Crystal record: Pd8AgAu (P2/m)

Pd8AgAu was built from Pt4Ag (R-3m) by replacing 50% of the Ag by Au in an ordered pattern, then replacing Pt by Pd.

How was it computed?
Structure relaxed by r2SCAN in our DFT code. Also run on that structure: the hybrid HSE06 (our DFT code). Relaxed separately: PBEsol (our DFT code).

Computing times, on virtual CPUs of a shared AMD EPYC server
Method | k-points | One run
r2SCAN (our DFT code) | 12×7×3 | 1.7 min on 1 CPU
r2SCAN (GPAW) | 12×7×3 | not given
PBEsol (our DFT code) | 12×7×3 | 75 s on 1 CPU
MGGAC (VASP) | 12×7×3 | not given
SCAN (VASP) | 12×7×3 | not given
HSE06 (our DFT code) | 11×7×3 | 56 s on 8 CPUs
PBEsol+DMFT (w2dynamics) | 12×8×4 | not given
One run is the wall time to compute the 10-atom cell from scratch, at fixed geometry with those k-points, plus any analysis of its bands, orbitals and charges, which differs between methods. DMFT's k-points and times are for primitive cells, which can have fewer atoms, and one run covers its bands and all the iterations of its loop.

HSE06 tends to make a metal's bands too wide and its moments too large, so a GGA is often nearer to measurement. The density of states is a broadened average over interpolated bands, and can be 20% or more from the value at the Fermi level itself.

Where are the atoms?
The crystal is monoclinic (P2/m). Its primitive cell in JSON:
{"lattice_angstrom": [[2.7893, 0.0, 0.0], [0.0, -4.8241, -0.0034], [0.0, 1.6002, -11.4322]], "species": ["Au", "Ag", "Pd", "Pd", "Pd", "Pd", "Pd", "Pd", "Pd", "Pd"], "fractional": [[0.0, 0.0, 0.0], [0.5, 0.5, 0.0], [0.0, 0.8002, 0.401], [0.5, 0.2999, 0.4022], [0.0, 0.1998, 0.599], [0.5, 0.7001, 0.5978], [0.5, 0.0992, 0.7957], [0.0, 0.5993, 0.7948], [0.5, 0.9008, 0.2043], [0.0, 0.4007, 0.2052]]}

What does the calculation predict?
Method | Formation energy (eV/atom) | Volume per atom (Å³) | Density of states at E_F (states/eV per atom)
r2SCAN | −0.024 | 15.38 | 1.65
HSE06 | n/a | n/a | 1.10
PBEsol | −0.013 | 14.98 | 1.72

It has no band gap in r2SCAN, and the states at the Fermi level are mainly Pd d. It has none in HSE06 either. Dynamical mean-field theory (PBEsol+DMFT in w2dynamics; U = 5.1 eV and J = 0.7 eV on Pd d) describes the paramagnet at 600 K. Such results depend on U and J. The paramagnet is a Fermi liquid. It has a mass enhancement of 1.3 and no large unscreened d moment.

What is known of its stability?
At 0 K, the machine-learned potential SevenNet-0 finds no imaginary vibration in a supercell of 80 atoms.